Relaxed structures: GeSi3

In GeSi3, one Ge atom in 8 was replaced by N, Ga or Sb. All runs used one cell of 32 atoms, in which the atoms and the lattice relaxed.

N substituting for Ge in GeSi3 (R-3m), 1 in 8, relaxed in PBE (Quantum ESPRESSO):
{"group": "R3m", "cell": {"a": 7.738, "c": 37.584}, "sites": [["Ge", "3a", 0, 0, 0.9064], ["Ge", "9b", 0.0036, 0.5018, 0.9053], ["Ge", "9b", 0.1675, 0.335, 0.4265], ["N", "3a", 0, 0, 0.0939], ["Si", "3a", 0, 0, 0.1463], ["Si", "3a", 0, 0, 0.3438], ["Si", "3a", 0, 0, 0.4059], ["Si", "3a", 0, 0, 0.5949], ["Si", "3a", 0, 0, 0.6608], ["Si", "3a", 0, 0, 0.8428], ["Si", "9b", 0.0008, 0.5004, 0.1565], ["Si", "9b", 0.0081, 0.504, 0.8404], ["Si", "9b", 0.1667, 0.3334, 0.9901], ["Si", "9b", 0.1668, 0.3335, 0.9279], ["Si", "9b", 0.1711, 0.3423, 0.6793], ["Si", "9b", 0.1862, 0.3724, 0.7423]]}

Ga substituting for Ge in GeSi3 (R-3m), 1 in 8, relaxed in PBE (Quantum ESPRESSO):
{"group": "R3m", "cell": {"a": 7.814, "c": 38.428}, "sites": [["Ga", "3a", 0, 0, 0.9056], ["Ge", "3a", 0, 0, 0.0935], ["Ge", "9b", 0.0009, 0.5005, 0.0935], ["Ge", "9b", 0.0022, 0.5011, 0.9067], ["Si", "3a", 0, 0, 0.1567], ["Si", "3a", 0, 0, 0.3439], ["Si", "3a", 0, 0, 0.4049], ["Si", "3a", 0, 0, 0.5949], ["Si", "3a", 0, 0, 0.6565], ["Si", "3a", 0, 0, 0.8432], ["Si", "9b", 0.0003, 0.5002, 0.405], ["Si", "9b", 0.0026, 0.5013, 0.5954], ["Si", "9b", 0.1668, 0.3336, 0.6768], ["Si", "9b", 0.1669, 0.3338, 0.1767], ["Si", "9b", 0.1672, 0.3345, 0.4898], ["Si", "9b", 0.1674, 0.3348, 0.9899]]}

Sb substituting for Ge in GeSi3 (R-3m), 1 in 8, relaxed in PBE (Quantum ESPRESSO):
{"group": "R3m", "cell": {"a": 7.863, "c": 38.326}, "sites": [["Ge", "3a", 0, 0, 0.0931], ["Ge", "9b", 0.0003, 0.5001, 0.0929], ["Ge", "9b", 0.1685, 0.337, 0.2393], ["Sb", "3a", 0, 0, 0.9068], ["Si", "3a", 0, 0, 0.1565], ["Si", "3a", 0, 0, 0.3441], ["Si", "3a", 0, 0, 0.4055], ["Si", "3a", 0, 0, 0.5954], ["Si", "3a", 0, 0, 0.657], ["Si", "3a", 0, 0, 0.8389], ["Si", "9b", 0.0006, 0.5003, 0.3435], ["Si", "9b", 0.0008, 0.5004, 0.8427], ["Si", "9b", 0.0036, 0.5018, 0.1561], ["Si", "9b", 0.1668, 0.3336, 0.7386], ["Si", "9b", 0.1673, 0.3345, 0.9912], ["Si", "9b", 0.1775, 0.3551, 0.9299]]}
